Trigonal HfNbTiN3 from first principles

This crystal was derived from HfNbMoN3 (P312; itself made from MoN by substitution) by replacing Mo by Ti.

How was it computed?
Structure relaxed by r2SCAN in our DFT code. Relaxed separately: the hybrid HSE06 (our DFT code) and PBEsol (our DFT code).

Computing times, on virtual CPUs of a shared AMD EPYC server
Method | k-points | One run
r2SCAN (our DFT code) | 7×7×6 | 48 s on 1 CPU
r2SCAN (GPAW) | 7×7×6 | not given
PBEsol (our DFT code) | 7×7×6 | 35 s on 1 CPU
r2SCAN+rVV10 (our DFT code) | 7×7×6 | 42 s on 1 CPU
HISS (our DFT code) | 7×7×6 | 54 s on 8 CPUs
HSE06 (our DFT code) | 7×7×6 | 57 s on 8 CPUs
One run is the wall time to compute the 12-atom cell from scratch, at fixed geometry with those k-points, plus any analysis of its bands, orbitals and charges, which differs between methods.

HSE06 tends to make a metal's bands too wide and its moments too large, so a GGA is often nearer to measurement. The density of states is a broadened average over interpolated bands, and can be 20% or more from the value at the Fermi level itself.

Where are the atoms?
The crystal is trigonal (P312). Its primitive cell in fractional coordinates:
a, b, c = 5.234, 5.234, 5.555 Å; α, β, γ = 90°, 90°, 120°
N 0.3305 0.9953 0.2493
N 0.3305 0.3353 0.7507
N 0.6647 0.6695 0.2493
N 0.6647 0.9953 0.7507
N 0.0047 0.3353 0.2493
N 0.0047 0.6695 0.7507
Nb 0.3333 0.6667 0
Nb 0.6667 0.3333 0.5
Ti 0 0 0
Ti 0.3333 0.6667 0.5
Hf 0 0 0.5
Hf 0.6667 0.3333 0

What does the calculation predict?
Formation energy (eV/atom): r2SCAN gives −1.406, HSE06 gives −1.286, PBEsol gives −1.406
Volume per atom (Å³): r2SCAN gives 10.98, HSE06 gives 10.85, PBEsol gives 10.77
Bulk modulus (GPa): PBEsol gives 285
Density of states within 0.4 eV of E_F (states/eV per atom): r2SCAN gives 0.51, HSE06 gives 0.39, PBEsol gives 0.51
Shear modulus (GPa): PBEsol gives 168
Debye temperature from elasticity (K): PBEsol gives 637

It has no band gap in r2SCAN, and the states at the Fermi level are mainly Nb d and Ti d. It has none in HISS or HSE06 either. The machine-learned potential PET-OMat-S disagrees on the shear modulus, giving 122 GPa.

What is known of its stability?
At 0 K, HSE06 finds no imaginary vibration at the zone centre.